Trigonal Hf2TiRh9 from first principles

This crystal was derived from TiRh3 (Pm-3m) by replacing 66.7% of the Ti by V in an ordered pattern, then replacing V by Hf.

Method
r2SCAN: meta-GGA DFT, gave the structure
HSE06: hybrid DFT, relaxed for itself
PBEsol: plane-wave DFT, relaxed for itself

Computing times, on virtual CPUs of a shared AMD EPYC server
Method | k-points | One run
r2SCAN | 7×7×5 | 76 s on 1 CPU
PBEsol | 7×7×5 | 48 s on 1 CPU
r2SCAN+SOC | 7×7×5 | 2 min on 2 CPUs
HSE06 | 7×7×5 | 71 s on 12 CPUs
One run is the wall time to compute the 12-atom cell from scratch, at fixed geometry with those k-points, plus any analysis of its bands, orbitals and charges, which differs between methods.

HSE06 tends to make a metal's bands too wide and its moments too large, so a GGA is often nearer to measurement. The density of states is a broadened average over interpolated bands, and can be 20% or more from the value at the Fermi level itself.

Structure
The crystal is trigonal (P-3m1). Its primitive cell in POSCAR format:
Hf2TiRh9
1.0
3.887 0 3.887
0 3.887 3.887
-3.8826 -3.8826 3.8826
Hf Ti Rh
2 1 9
Direct
0 0 0.9956
0.6667 0.6667 0.671
0.3333 0.3333 0.3333
0.0044 0.4978 0.0056
0.3333 0.8333 0.3333
0.6622 0.1689 0.661
0.4978 0.0044 0.0056
0.8333 0.3333 0.3333
0.1689 0.6622 0.661
0.1689 0.1689 0.661
0.4978 0.4978 0.0056
0.8333 0.8333 0.3333

Stability
At 0 K, r2SCAN finds no imaginary vibration at the zone centre.

Properties
Property | Method and value
Formation energy (eV/atom) | r2SCAN gives −0.738, HSE06 gives −0.871, PBEsol gives −0.695
Volume per atom (Å³) | r2SCAN gives 14.67, HSE06 gives 14.51, PBEsol gives 14.43
Bulk modulus (GPa) | HSE06 gives 250, PBEsol gives 250
Density of states within 0.4 eV of E_F (states/eV per atom) | r2SCAN gives 0.84, HSE06 gives 0.57, PBEsol gives 0.91
Shear modulus (GPa) | HSE06 gives 141, PBEsol gives 132
Debye temperature from elasticity (K) | HSE06 gives 453, PBEsol gives 438

It has no band gap in r2SCAN, and the states at the Fermi level are mainly Rh d. It has none in HSE06 either.